Relaxed structures: InAl

In InAl, every In atom was replaced by Mg, Ga or Ag. Each began in the structure of InAl, and the atoms and the lattice relaxed within its symmetry.

AgAl (R-3m), held on the lattice of InAl, relaxed in PBEsol (VASP):
{"group": "R-3m", "cell": {"a": 3.161, "c": 14.693}, "sites": [["Ag", "3b", 0, 0, 0.5], ["Al", "3a", 0, 0, 0]]}
